Computed properties of Mg2YScIr (Cmcm)

This crystal was built from Mg2Sc2Ir (I4/mmm) by replacing 50% of the Sc by Y in an ordered pattern.

Method
Our DFT code relaxed the cell in r2SCAN, with our DFT code's soft PAW datasets, plane waves to 500 eV, Gaussian smearing of 0.1 eV. A copy was also relaxed with the hybrid HSE06 (our DFT code), PBEsol (our DFT code) and the machine-learned potential PET-MAD-S 1.6.

Computing times, on virtual CPUs of a shared AMD EPYC server
Method | k-points | One run
r2SCAN (our DFT code) | 7×7×7 | 98 s on 1 CPU
r2SCAN (VASP) | 7×7×7 | not given
PBEsol (our DFT code) | 7×7×7 | 62 s on 1 CPU
LAK (VASP) | 7×7×7 | not given
mBEEF (VASP) | 7×7×7 | not given
HSE06 (our DFT code) | 7×7×7 | 64 s on 12 CPUs
PET-MAD-S 1.6 | n/a | under 1 s on 1 CPU
One run is the wall time to compute the 10-atom cell from scratch, at fixed geometry with those k-points, plus any analysis of its bands, orbitals and charges, which differs between methods.

HSE06 tends to make a metal's bands too wide and its moments too large, so a GGA is often nearer to measurement. The density of states is a broadened average over interpolated bands, and can be 20% or more from the value at the Fermi level itself. The k-mesh alone can make changes of about 3% in the density of states, so its trend here is hardly resolved.

Structure
{"space_group": "Cmcm (No. 63)", "abc_angstrom": [4.622, 21.184, 4.594], "angles": [90, 90, 90], "sites": [["Mg", "4c", 0, 0.5515, 0.25], ["Mg", "4c", 0, 0.049, 0.75], ["Sc", "4c", 0, 0.3234, 0.25], ["Y", "4c", 0, 0.165, 0.25], ["Ir", "4c", 0, 0.7495, 0.25]]}

Properties
Property | r2SCAN | HSE06 | PBEsol | PET-MAD-S 1.6
Formation energy (eV/atom) | −0.457 | −0.490 | −0.396 | −0.461
Volume per atom (Å³) | 22.49 | 22.50 | 21.97 | 22.52
Bulk modulus (GPa) | n/a | n/a | 52 | 52
Density of states within 0.4 eV of E_F (states/eV per atom) | 0.59 | 0.45 | 0.69 | n/a
Shear modulus (GPa) | n/a | n/a | 23 | 27
Debye temperature from elasticity (K) | n/a | n/a | 238 | 259

It has no band gap in r2SCAN. It has none in HSE06 either.

Stability
At 0 K, r2SCAN finds no imaginary vibration at the zone centre. Its r2SCAN energy of mixing from Mg2Sc2Ir and Mg2Y2Ir in the I4/mmm structure is +17 meV/atom.